Relaxed structures: CSi2

Films of CSi2 with (11-20) faces were cut to different thicknesses. Each has the bulk's composition, and bare surfaces. The in-plane lattice was held at the bulk's, and all atoms relaxed.

CSi2 (P3m1), relaxed in PBEsol (GPAW):
{"group": "P3m1", "cell": {"a": 3.176, "c": 8.671}, "sites": [["C", "1a", 0, 0, 0.2741], ["C", "1c", "2/3", "1/3", 0.5619], ["Si", "1a", 0, 0, 0.4938], ["Si", "1b", "1/3", "2/3", 0.2063], ["Si", "1b", "1/3", "2/3", 0.9341], ["Si", "1c", "2/3", "1/3", 0.7797]]}

The (11-20) surface of CSi2 (P3m1), 4.8 Å film, relaxed in PBEsol (GPAW):
18
Lattice="8.6709 0 0 0 5.5011 0 0 0 16.1903" pbc="T T F"
Si 0.683 1.215 5.863
C 6.206 2.629 6.546
C 3.645 4.504 6.619
Si 1.847 4.77 6.577
Si 7.13 1.089 6.836
Si 4.44 2.872 6.755
Si 1.799 1.393 8.095
C 3.686 1.709 8.095
Si 0.591 3.412 8.095
Si 6.842 3.533 8.095
Si 4.393 5.434 8.095
C 6.324 5.372 8.095
Si 7.13 1.089 9.354
Si 4.44 2.872 9.435
C 6.206 2.629 9.644
C 3.645 4.504 9.571
Si 1.847 4.77 9.613
Si 0.683 1.215 10.327

The (11-20) surface of CSi2 (P3m1), 6.4 Å film, relaxed in PBEsol (GPAW):
24
Lattice="8.6709 0 0 0 5.5011 0 0 0 17.7855" pbc="T T F"
Si 0.472 1.113 5.763
C 6.176 2.687 6.585
C 3.665 4.59 6.649
Si 7.064 1.114 6.788
Si 4.424 2.97 6.835
Si 1.872 4.913 6.92
Si 0.479 3.02 7.216
Si 4.469 0.018 8.045
Si 6.947 3.618 7.99
C 3.793 1.815 8.129
C 6.396 5.46 8.105
Si 1.932 1.689 8.452
Si 1.932 4.439 9.333
C 6.396 2.71 9.68
Si 4.469 2.768 9.741
C 3.793 4.566 9.656
Si 6.947 0.867 9.795
Si 0.479 0.269 10.569
Si 1.872 2.163 10.865
Si 4.424 0.22 10.95
Si 7.064 3.864 10.998
C 3.665 1.839 11.136
C 6.176 5.437 11.2
Si 0.472 3.863 12.022

The (11-20) surface of CSi2 (P3m1), 8.0 Å film, relaxed in PBEsol (GPAW):
30
Lattice="8.6709 0 0 0 5.5011 0 0 0 19.3806" pbc="T T F"
Si 0.613 1.433 5.777
Si 1.882 4.98 6.49
C 6.205 2.673 6.631
C 3.656 4.535 6.598
Si 4.439 2.925 6.824
Si 7.128 1.144 6.882
Si 0.635 3.438 7.708
Si 1.875 1.462 7.969
C 3.74 1.744 8.129
Si 6.903 3.611 8.063
Si 4.373 5.434 8.067
C 6.315 5.434 8.114
Si 0.572 0.746 9.69
Si 6.882 0.888 9.69
Si 4.381 2.717 9.69
C 6.325 2.734 9.69
Si 1.799 4.276 9.69
C 3.735 4.528 9.69
C 3.74 1.744 11.252
Si 6.903 3.611 11.318
Si 4.373 5.434 11.314
C 6.315 5.434 11.267
Si 1.875 1.462 11.412
Si 0.635 3.438 11.672
Si 7.128 1.144 12.499
Si 4.439 2.925 12.557
C 6.205 2.673 12.75
C 3.656 4.535 12.782
Si 1.882 4.98 12.891
Si 0.613 1.433 13.604

The (11-20) surface of CSi2 (P3m1), 9.6 Å film, relaxed in PBEsol (GPAW):
36
Lattice="8.6709 0 0 0 5.5011 0 0 0 20.9758" pbc="T T F"
Si 0.515 1.306 5.875
C 6.161 2.654 6.653
C 3.699 4.581 6.661
Si 1.924 5.004 6.771
Si 7.086 1.108 6.854
Si 4.412 2.938 6.87
Si 0.501 3.254 7.343
Si 6.889 3.602 8.065
Si 4.465 5.483 8.099
Si 1.841 1.551 8.235
C 3.724 1.762 8.184
C 6.38 5.445 8.168
Si 1.949 4.494 9.196
Si 6.909 0.901 9.749
Si 4.373 2.732 9.729
C 6.295 2.718 9.699
C 3.802 4.568 9.681
Si 0.609 0.91 10.105
Si 0.609 3.661 10.87
Si 6.909 3.651 11.227
Si 4.373 5.482 11.247
C 3.802 1.817 11.295
C 6.295 5.469 11.277
Si 1.949 1.744 11.78
Si 1.841 4.302 12.741
C 6.38 2.694 12.808
C 3.724 4.513 12.792
Si 6.889 0.851 12.911
Si 4.465 2.733 12.876
Si 0.501 0.504 13.633
Si 4.412 0.187 14.106
Si 7.086 3.859 14.122
Si 1.924 2.253 14.205
C 3.699 1.831 14.315
C 6.161 5.404 14.323
Si 0.515 4.057 15.1
